Relaxed structures: AuInSn

In AuInSn, every Au atom was replaced by Ni, Cu or Ag. Each began in the structure of AuInSn, and the atoms and the lattice relaxed within its symmetry.

AuInSn (Cm), relaxed in LDA (VASP):
{"group": "Cm", "cell": {"a": 15.408, "b": 4.59, "c": 6.54, "beta": 114.45}, "sites": [["Au", "2a", 0.0003, 0, 0.0005], ["Au", "2a", 0.1665, 0.5, 0.6656], ["Au", "2a", 0.3331, 0, 0.3341], ["In", "2a", 0.1699, 0, 0.9222], ["In", "2a", 0.3298, 0.5, 0.0764], ["In", "2a", 0.3346, 0.5, 0.5888], ["Sn", "2a", 0.1679, 0, 0.4143], ["Sn", "2a", 0.498, 0, 0.2509], ["Sn", "2a", 0.4997, 0, 0.7472]]}

AuInSn (Cm), relaxed in PBEsol (SIESTA):
{"group": "Cm", "cell": {"a": 15.588, "b": 4.631, "c": 6.614, "beta": 114.43}, "sites": [["Au", "2a", 0.167, 0.5, 0.6663], ["Au", "2a", 0.333, 0, 0.3333], ["Au", "2a", 0.5, 0.5, 0.0002], ["In", "2a", 0.1654, 0, 0.4107], ["In", "2a", 0.1699, 0, 0.9238], ["In", "2a", 0.3303, 0.5, 0.0774], ["Sn", "2a", 0.0003, 0.5, 0.2534], ["Sn", "2a", 0.0016, 0.5, 0.7482], ["Sn", "2a", 0.3325, 0.5, 0.5866]]}

NiInSn (Cm), relaxed in PBEsol (SIESTA):
{"group": "Cm", "cell": {"a": 14.422, "b": 4.326, "c": 6.16, "beta": 115.01}, "sites": [["In", "2a", 0.1653, 0, 0.9199], ["In", "2a", 0.1706, 0, 0.4198], ["In", "2a", 0.331, 0.5, 0.5794], ["Ni", "2a", 0.1641, 0.5, 0.6692], ["Ni", "2a", 0.3389, 0, 0.3286], ["Ni", "2a", 0.4971, 0.5, 0.0019], ["Sn", "2a", 0.0049, 0.5, 0.2545], ["Sn", "2a", 0.3303, 0.5, 0.0773], ["Sn", "2a", 0.4979, 0, 0.7495]]}

CuInSn (Cm), relaxed in LDA (VASP):
{"group": "Cm", "cell": {"a": 14.617, "b": 4.438, "c": 6.235, "beta": 114.97}, "sites": [["Cu", "2a", 0.1658, 0.5, 0.6686], ["Cu", "2a", 0.3355, 0, 0.3306], ["Cu", "2a", 0.4987, 0.5, 0.001], ["In", "2a", 0.1653, 0, 0.9167], ["In", "2a", 0.1701, 0, 0.4202], ["In", "2a", 0.3311, 0.5, 0.5799], ["Sn", "2a", 0.0037, 0.5, 0.2536], ["Sn", "2a", 0.3311, 0.5, 0.0796], ["Sn", "2a", 0.4987, 0, 0.7497]]}

CuInSn (Cm), relaxed in PBEsol (SIESTA):
{"group": "Cm", "cell": {"a": 14.824, "b": 4.494, "c": 6.322, "beta": 115.02}, "sites": [["Cu", "2a", 0.1658, 0.5, 0.6685], ["Cu", "2a", 0.3353, 0, 0.3307], ["Cu", "2a", 0.4987, 0.5, 0.0011], ["In", "2a", 0.1653, 0, 0.9166], ["In", "2a", 0.1701, 0, 0.42], ["In", "2a", 0.3312, 0.5, 0.5803], ["Sn", "2a", 0.0035, 0.5, 0.2534], ["Sn", "2a", 0.3312, 0.5, 0.0798], ["Sn", "2a", 0.4988, 0, 0.7496]]}

AgInSn (Cm), relaxed in LDA (VASP):
{"group": "Cm", "cell": {"a": 15.277, "b": 4.653, "c": 6.521, "beta": 115.12}, "sites": [["Ag", "2a", 0.1666, 0.5, 0.6678], ["Ag", "2a", 0.3338, 0, 0.3319], ["Ag", "2a", 0.4996, 0.5, 0.0004], ["In", "2a", 0.1657, 0, 0.9159], ["In", "2a", 0.1693, 0, 0.4204], ["In", "2a", 0.3314, 0.5, 0.5793], ["Sn", "2a", 0.0028, 0.5, 0.2512], ["Sn", "2a", 0.3316, 0.5, 0.0816], ["Sn", "2a", 0.4993, 0, 0.7516]]}

AgInSn (Cm), relaxed in PBEsol (SIESTA):
{"group": "Cm", "cell": {"a": 15.475, "b": 4.718, "c": 6.621, "beta": 115.22}, "sites": [["Ag", "2a", 0.1667, 0.5, 0.6675], ["Ag", "2a", 0.3336, 0, 0.3323], ["Ag", "2a", 0.4996, 0.5, 0.0002], ["In", "2a", 0.1658, 0, 0.9156], ["In", "2a", 0.169, 0, 0.4204], ["In", "2a", 0.3316, 0.5, 0.5795], ["Sn", "2a", 0.0024, 0.5, 0.2503], ["Sn", "2a", 0.3318, 0.5, 0.0823], ["Sn", "2a", 0.4995, 0, 0.7519]]}

NiInSn (Cm), held on the lattice of AuInSn, relaxed in LDA (VASP):
{"group": "Cm", "cell": {"a": 15.407, "b": 4.59, "c": 6.54, "beta": 114.46}, "sites": [["In", "2a", 0.1656, 0, 0.4119], ["In", "2a", 0.1686, 0, 0.9162], ["In", "2a", 0.332, 0.5, 0.0855], ["Ni", "2a", 0.1626, 0.5, 0.6569], ["Ni", "2a", 0.3418, 0, 0.3539], ["Ni", "2a", 0.496, 0.5, 0.9911], ["Sn", "2a", 0.0031, 0.5, 0.7537], ["Sn", "2a", 0.3318, 0.5, 0.5853], ["Sn", "2a", 0.4985, 0, 0.2455]]}

NiInSn (Cm), held on the lattice of AuInSn, relaxed in PBEsol (SIESTA):
{"group": "Cm", "cell": {"a": 15.589, "b": 4.631, "c": 6.613, "beta": 114.44}, "sites": [["In", "2a", 0.1657, 0, 0.4099], ["In", "2a", 0.1685, 0, 0.9155], ["In", "2a", 0.3321, 0.5, 0.0867], ["Ni", "2a", 0.1626, 0.5, 0.6563], ["Ni", "2a", 0.3421, 0, 0.3548], ["Ni", "2a", 0.4958, 0.5, 0.9908], ["Sn", "2a", 0.003, 0.5, 0.7535], ["Sn", "2a", 0.3318, 0.5, 0.5869], ["Sn", "2a", 0.4986, 0, 0.2456]]}
